Crystal record: KBrI2 (P63/mmc)

This crystal was derived from RbBrCl2 (P63/mmc) by replacing Rb by K, then replacing Cl by I.

Our DFT code relaxed the cell in r2SCAN, with our DFT code's soft PAW datasets, plane waves to 500 eV, Gaussian smearing of 0.02 eV. That geometry also served for G0W0@r2SCAN (VASP). A copy was also relaxed with PBEsol (VASP).

Computing times, on virtual CPUs of a shared AMD EPYC server
Method | k-points | One run
r2SCAN (our DFT code) | 5×5×2 | 59 s on 1 CPU
PBEsol (VASP) | 5×5×2 | not given
r2SCAN+D3(BJ) (our DFT code) | 5×5×2 | 48 s on 1 CPU
TASK (VASP) | 5×5×2 | not given
M08-SO (VASP) | 3×3×1 | not given
HSE06 (VASP) | 3×3×1 | not given
G0W0@r2SCAN (VASP) | 3×3×1 | not given
evGW@r2SCAN (VASP) | 3×3×1 | not given
G0W0+BSE (VASP) | 5×5×2 | not given
One run is the wall time to compute the 8-atom cell from scratch, at fixed geometry with those k-points, plus any analysis of its bands, orbitals and charges, which differs between methods. The time of a method with +BSE in its name includes its semilocal bands and screening, but not the run whose gap it borrows.

The G0W0@r2SCAN gap is rough, as its basis and k-mesh aren't fully converged. Spin-orbit coupling is left out of the properties listed below, though the crystal holds I. The formation energy's elemental references include the Br2 molecule and the I2 molecule.

{"space_group": "P63/mmc (No. 194)", "abc_angstrom": [5.629, 5.629, 16.958], "angles": [90, 90, 120], "sites": [["I", "4f", 0.3333, 0.6667, 0.0874], ["Br", "2c", 0.3333, 0.6667, 0.25], ["K", "2a", 0, 0, 0]]}

At 0 K, r2SCAN finds a vibration that is very soft or unstable.

Property | r2SCAN | G0W0@r2SCAN | PBEsol
Band gap (eV) | 1.89 | 4.04 | 1.68
Formation energy (eV/atom) | −0.980 | n/a | −0.926
Volume per atom (Å³) | 58.17 | n/a | 56.82
Mean static permittivity | 7.7 | n/a | 7.3

In r2SCAN the gap is direct; the valence edge is mainly I p and Br p; the conduction edge is mainly I p and Br p. evGW@r2SCAN tends to overestimate gaps. The self-consistent evGW@r2SCAN in the program VASP gives a band gap of 4.70 eV. LDA in our DFT code disagrees on the volume per atom, giving 52.04 Å³. Local-orbital LDA in the program SIESTA disagrees on the volume per atom, giving 52.42 Å³. TASK in the program GPAW has no result, as it didn't converge within the allowed steps. Excitons were added by the Bethe-Salpeter equation (G0W0+BSE, in VASP), on r2SCAN bands moved rigidly to the gap of G0W0@r2SCAN. In tests, such excitons' binding energies lay 10 to 90% above those of published calculations. The ions are held still. In a polar crystal their screening weakens the real binding, at times severalfold if it is well under 1 eV. In G0W0+BSE, the lowest direct exciton's binding energy is 1.80 eV. The binding energy counts from the smallest direct gap, and that exciton is dark or weak.